Relaxed structures: TaRuCo2

Films of TaRuCo2 with (100) faces were cut to different thicknesses. Each has the bulk's composition, and bare surfaces. Indices refer to the conventional cell of the ordered crystal (I4/mmm). On the tetragonal axes of the simpler crystal in which Ru and Ta aren't told apart, (100) is of the type {110}. The in-plane lattice was held at the bulk's, and all atoms relaxed.

The (100) surface of TaRuCo2 (I4/mmm), 3.7 Å film, spin-polarized, relaxed in PBEsol:
8
Lattice="3.6906 0 0 0 7.3756 0 0 0 14.8453" pbc="T T F"
Ta 1.845 3.688 6.402
Co 0 1.718 6.699
Co 0 5.658 6.699
Ru 1.845 0 6.79
Co 1.845 1.97 8.146
Ru 0 3.688 8.055
Co 1.845 5.406 8.146
Ta 0 0 8.444

The (100) surface of TaRuCo2 (I4/mmm), 3.7 Å film, spin-polarized, relaxed in r2SCAN (doubtful):
8
Lattice="3.7013 0 0 0 7.4139 0 0 0 14.8453" pbc="T T F"
Ta 1.851 3.707 6.419
Co 0 1.768 6.626
Co 0 5.646 6.626
Ru 1.851 0 6.684
Co 1.851 1.939 8.22
Ru 0 3.707 8.161
Co 1.851 5.475 8.22
Ta 0 0 8.426

The (100) surface of TaRuCo2 (I4/mmm), 5.5 Å film, relaxed in PBEsol:
12
Lattice="3.6906 0 0 0 7.3756 0 0 0 16.6906" pbc="T T F"
Ru 1.845 0 6.477
Ta 1.845 3.688 6.519
Co 0 1.829 6.648
Co 0 5.547 6.648
Ta 0 0 8.345
Co 1.845 1.886 8.345
Ru 0 3.688 8.345
Co 1.845 5.49 8.345
Co 0 1.829 10.042
Co 0 5.547 10.042
Ru 1.845 0 10.213
Ta 1.845 3.688 10.171

The (100) surface of TaRuCo2 (I4/mmm), 5.5 Å film, relaxed in r2SCAN:
12
Lattice="3.7013 0 0 0 7.4139 0 0 0 16.6906" pbc="T T F"
Ru 1.851 0 6.462
Ta 1.851 3.707 6.523
Co 0 1.837 6.645
Co 0 5.577 6.645
Ta 0 0 8.345
Co 1.851 1.897 8.345
Ru 0 3.707 8.345
Co 1.851 5.517 8.345
Co 0 1.837 10.046
Co 0 5.577 10.046
Ru 1.851 0 10.228
Ta 1.851 3.707 10.167

The (100) surface of TaRuCo2 (I4/mmm), 7.4 Å film, relaxed in PBEsol:
16
Lattice="3.6906 0 0 0 7.3756 0 0 0 18.5358" pbc="T T F"
Ru 1.845 0 6.54
Ta 1.845 3.688 6.507
Co 0 1.754 6.657
Co 0 5.621 6.657
Ru 0 3.688 8.19
Co 1.845 1.859 8.332
Co 1.845 5.517 8.332
Ta 0 0 8.408
Ta 1.845 3.688 10.127
Co 0 1.829 10.204
Co 0 5.546 10.204
Ru 1.845 0 10.346
Co 1.845 1.933 11.879
Co 1.845 5.442 11.879
Ta 0 0 12.029
Ru 0 3.688 11.995

The (100) surface of TaRuCo2 (I4/mmm), 7.4 Å film, relaxed in r2SCAN:
16
Lattice="3.7013 0 0 0 7.4139 0 0 0 18.5358" pbc="T T F"
Ru 1.851 0 6.522
Ta 1.851 3.707 6.509
Co 0 1.766 6.654
Co 0 5.648 6.654
Ru 0 3.707 8.187
Co 1.851 1.868 8.334
Co 1.851 5.546 8.334
Ta 0 0 8.402
Ta 1.851 3.707 10.134
Co 0 1.839 10.202
Co 0 5.575 10.202
Ru 1.851 0 10.349
Co 1.851 1.941 11.881
Co 1.851 5.473 11.881
Ta 0 0 12.027
Ru 0 3.707 12.013

The (100) surface of TaRuCo2 (I4/mmm), 9.2 Å film, relaxed in PBEsol:
20
Lattice="3.6906 0 0 0 7.3756 0 0 0 20.3811" pbc="T T F"
Ru 1.845 0 6.542
Ta 1.845 3.688 6.516
Co 0 1.775 6.65
Co 0 5.601 6.65
Ru 0 3.688 8.222
Co 1.845 1.874 8.345
Co 1.845 5.502 8.345
Ta 0 0 8.385
Ru 1.845 0 10.191
Co 0 1.873 10.191
Ta 1.845 3.688 10.191
Co 0 5.503 10.191
Ta 0 0 11.996
Co 1.845 1.874 12.036
Co 1.845 5.502 12.036
Ru 0 3.688 12.159
Co 0 1.775 13.731
Co 0 5.601 13.731
Ru 1.845 0 13.839
Ta 1.845 3.688 13.866

The (100) surface of TaRuCo2 (I4/mmm), 9.2 Å film, relaxed in r2SCAN:
20
Lattice="3.7013 0 0 0 7.4139 0 0 0 20.3811" pbc="T T F"
Ru 1.851 0 6.522
Ta 1.851 3.707 6.515
Co 0 1.784 6.644
Co 0 5.63 6.644
Ru 0 3.707 8.216
Co 1.851 1.885 8.343
Co 1.851 5.529 8.343
Ta 0 0 8.378
Ru 1.851 0 10.191
Co 0 1.881 10.191
Ta 1.851 3.707 10.191
Co 0 5.533 10.191
Ta 0 0 12.003
Co 1.851 1.885 12.038
Co 1.851 5.529 12.038
Ru 0 3.707 12.165
Co 0 1.784 13.737
Co 0 5.63 13.737
Ru 1.851 0 13.859
Ta 1.851 3.707 13.866
